Relaxed structures: TiVO3

In TiVO3, every Ti atom was replaced by Cr, Ru or Ir. Each began in the structure of TiVO3, and the atoms and the lattice relaxed within its symmetry.

CrVO3 (R3), spin-polarized, relaxed in PBE (Quantum ESPRESSO):
{"group": "R3", "cell": {"a": 4.951, "c": 13.901}, "sites": [["Cr", "3a", 0, 0, 0.1551], ["Cr", "3a", 0, 0, 0.6559], ["O", "9b", 0.0026, 0.3128, 0.2509], ["O", "9b", 0.0199, 0.6728, 0.4158], ["V", "3a", 0, 0, 0.3447], ["V", "3a", 0, 0, 0.8443]]}

RuVO3 (R3c), spin-polarized, not the ground state, unstable to distortion according to a learned potential, relaxed in PBE (Quantum ESPRESSO):
{"group": "R3c", "cell": {"a": 4.838, "c": 14.917}, "sites": [["O", "18b", 0.0179, 0.3372, 0.75], ["Ru", "6a", 0, 0, 0.3396], ["V", "6a", 0, 0, 0.1603]]}

CrVO3 (R3), held on the lattice of TiVO3, spin-polarized, relaxed in PBE (Quantum ESPRESSO):
{"group": "R3", "cell": {"a": 5.014, "c": 14.189}, "sites": [["Cr", "3a", 0, 0, 0.1547], ["Cr", "3a", 0, 0, 0.6551], ["O", "9b", 0.0021, 0.3093, 0.2511], ["O", "9b", 0.0235, 0.6735, 0.4157], ["V", "3a", 0, 0, 0.3453], ["V", "3a", 0, 0, 0.8447]]}
